Relaxed structures: Sc4Au3In

Hydrostatic pressure was applied to Sc4Au3In. The atoms and the lattice relaxed at each pressure.

Sc4Au3In (R-3m), relaxed in rMS-RPBEl (VASP):
{"group": "R-3m", "cell": {"a": 4.863, "c": 23.84}, "sites": [["Au", "3a", 0, 0, 0], ["Au", "6c", 0, 0, 0.2422], ["In", "3b", 0, 0, 0.5], ["Sc", "6c", 0, 0, 0.1196], ["Sc", "6c", 0, 0, 0.3708]]}

Sc4Au3In (R-3m), relaxed in LDA (SIESTA):
{"group": "R-3m", "cell": {"a": 4.743, "c": 23.245}, "sites": [["Au", "3a", 0, 0, 0], ["Au", "6c", 0, 0, 0.2427], ["In", "3b", 0, 0, 0.5], ["Sc", "6c", 0, 0, 0.1193], ["Sc", "6c", 0, 0, 0.3706]]}

Sc4Au3In (R-3m), at 1.5 GPa, relaxed in r2SCAN (our DFT code):
{"group": "R-3m", "cell": {"a": 4.818, "c": 23.636}, "sites": [["Au", "3a", 0, 0, 0], ["Au", "6c", 0, 0, 0.2408], ["In", "3b", 0, 0, 0.5], ["Sc", "6c", 0, 0, 0.119], ["Sc", "6c", 0, 0, 0.3706]]}

Sc4Au3In (R-3m), at 1.5 GPa, relaxed in PBEsol (our DFT code):
{"group": "R-3m", "cell": {"a": 4.776, "c": 23.441}, "sites": [["Au", "3a", 0, 0, 0], ["Au", "6c", 0, 0, 0.2412], ["In", "3b", 0, 0, 0.5], ["Sc", "6c", 0, 0, 0.1193], ["Sc", "6c", 0, 0, 0.3707]]}

Sc4Au3In (R-3m), at 1.5 GPa, relaxed in rMS-RPBEl (VASP):
{"group": "R-3m", "cell": {"a": 4.839, "c": 23.719}, "sites": [["Au", "3a", 0, 0, 0], ["Au", "6c", 0, 0, 0.2423], ["In", "3b", 0, 0, 0.5], ["Sc", "6c", 0, 0, 0.1196], ["Sc", "6c", 0, 0, 0.3708]]}

Sc4Au3In (R-3m), at 1.5 GPa, relaxed in r2SCAN+SOC (our DFT code):
{"group": "R-3m", "cell": {"a": 4.807, "c": 23.615}, "sites": [["Au", "3a", 0, 0, 0], ["Au", "6c", 0, 0, 0.2399], ["In", "3b", 0, 0, 0.5], ["Sc", "6c", 0, 0, 0.1186], ["Sc", "6c", 0, 0, 0.3704]]}

Sc4Au3In (R-3m), at 1.5 GPa, relaxed in HSE06 (our DFT code):
{"group": "R-3m", "cell": {"a": 4.829, "c": 23.671}, "sites": [["Au", "3a", 0, 0, 0], ["Au", "6c", 0, 0, 0.242], ["In", "3b", 0, 0, 0.5], ["Sc", "6c", 0, 0, 0.1195], ["Sc", "6c", 0, 0, 0.3708]]}

Sc4Au3In (R-3m), at 3 GPa, relaxed in r2SCAN (our DFT code):
{"group": "R-3m", "cell": {"a": 4.797, "c": 23.528}, "sites": [["Au", "3a", 0, 0, 0], ["Au", "6c", 0, 0, 0.2409], ["In", "3b", 0, 0, 0.5], ["Sc", "6c", 0, 0, 0.1191], ["Sc", "6c", 0, 0, 0.3706]]}

Sc4Au3In (R-3m), at 3 GPa, relaxed in PBEsol (our DFT code):
{"group": "R-3m", "cell": {"a": 4.755, "c": 23.334}, "sites": [["Au", "3a", 0, 0, 0], ["Au", "6c", 0, 0, 0.2414], ["In", "3b", 0, 0, 0.5], ["Sc", "6c", 0, 0, 0.1194], ["Sc", "6c", 0, 0, 0.3708]]}

Sc4Au3In (R-3m), at 3 GPa, relaxed in rMS-RPBEl (VASP):
{"group": "R-3m", "cell": {"a": 4.816, "c": 23.607}, "sites": [["Au", "3a", 0, 0, 0], ["Au", "6c", 0, 0, 0.2424], ["In", "3b", 0, 0, 0.5], ["Sc", "6c", 0, 0, 0.1197], ["Sc", "6c", 0, 0, 0.3709]]}

Sc4Au3In (R-3m), at 3 GPa, relaxed in r2SCAN+SOC (our DFT code):
{"group": "R-3m", "cell": {"a": 4.786, "c": 23.507}, "sites": [["Au", "3a", 0, 0, 0], ["Au", "6c", 0, 0, 0.2401], ["In", "3b", 0, 0, 0.5], ["Sc", "6c", 0, 0, 0.1187], ["Sc", "6c", 0, 0, 0.3704]]}

Sc4Au3In (R-3m), at 3 GPa, relaxed in HSE06 (our DFT code):
{"group": "R-3m", "cell": {"a": 4.807, "c": 23.562}, "sites": [["Au", "3a", 0, 0, 0], ["Au", "6c", 0, 0, 0.2421], ["In", "3b", 0, 0, 0.5], ["Sc", "6c", 0, 0, 0.1196], ["Sc", "6c", 0, 0, 0.3709]]}

Sc4Au3In (R-3m), at 4.5 GPa, relaxed in r2SCAN (our DFT code):
{"group": "R-3m", "cell": {"a": 4.777, "c": 23.427}, "sites": [["Au", "3a", 0, 0, 0], ["Au", "6c", 0, 0, 0.2411], ["In", "3b", 0, 0, 0.5], ["Sc", "6c", 0, 0, 0.1192], ["Sc", "6c", 0, 0, 0.3706]]}

Sc4Au3In (R-3m), at 4.5 GPa, relaxed in PBEsol (our DFT code):
{"group": "R-3m", "cell": {"a": 4.736, "c": 23.234}, "sites": [["Au", "3a", 0, 0, 0], ["Au", "6c", 0, 0, 0.2416], ["In", "3b", 0, 0, 0.5], ["Sc", "6c", 0, 0, 0.1194], ["Sc", "6c", 0, 0, 0.3708]]}

Sc4Au3In (R-3m), at 4.5 GPa, relaxed in rMS-RPBEl (VASP):
{"group": "R-3m", "cell": {"a": 4.795, "c": 23.501}, "sites": [["Au", "3a", 0, 0, 0], ["Au", "6c", 0, 0, 0.2425], ["In", "3b", 0, 0, 0.5], ["Sc", "6c", 0, 0, 0.1198], ["Sc", "6c", 0, 0, 0.3709]]}

Sc4Au3In (R-3m), at 4.5 GPa, relaxed in r2SCAN+SOC (our DFT code):
{"group": "R-3m", "cell": {"a": 4.767, "c": 23.406}, "sites": [["Au", "3a", 0, 0, 0], ["Au", "6c", 0, 0, 0.2402], ["In", "3b", 0, 0, 0.5], ["Sc", "6c", 0, 0, 0.1188], ["Sc", "6c", 0, 0, 0.3705]]}

Sc4Au3In (R-3m), at 4.5 GPa, relaxed in HSE06 (our DFT code):
{"group": "R-3m", "cell": {"a": 4.787, "c": 23.46}, "sites": [["Au", "3a", 0, 0, 0], ["Au", "6c", 0, 0, 0.2422], ["In", "3b", 0, 0, 0.5], ["Sc", "6c", 0, 0, 0.1197], ["Sc", "6c", 0, 0, 0.3709]]}

Sc4Au3In (R-3m), at 4.5 GPa, relaxed in LDA (SIESTA):
{"group": "R-3m", "cell": {"a": 4.688, "c": 22.974}, "sites": [["Au", "3a", 0, 0, 0], ["Au", "6c", 0, 0, 0.2427], ["In", "3b", 0, 0, 0.5], ["Sc", "6c", 0, 0, 0.1195], ["Sc", "6c", 0, 0, 0.3707]]}
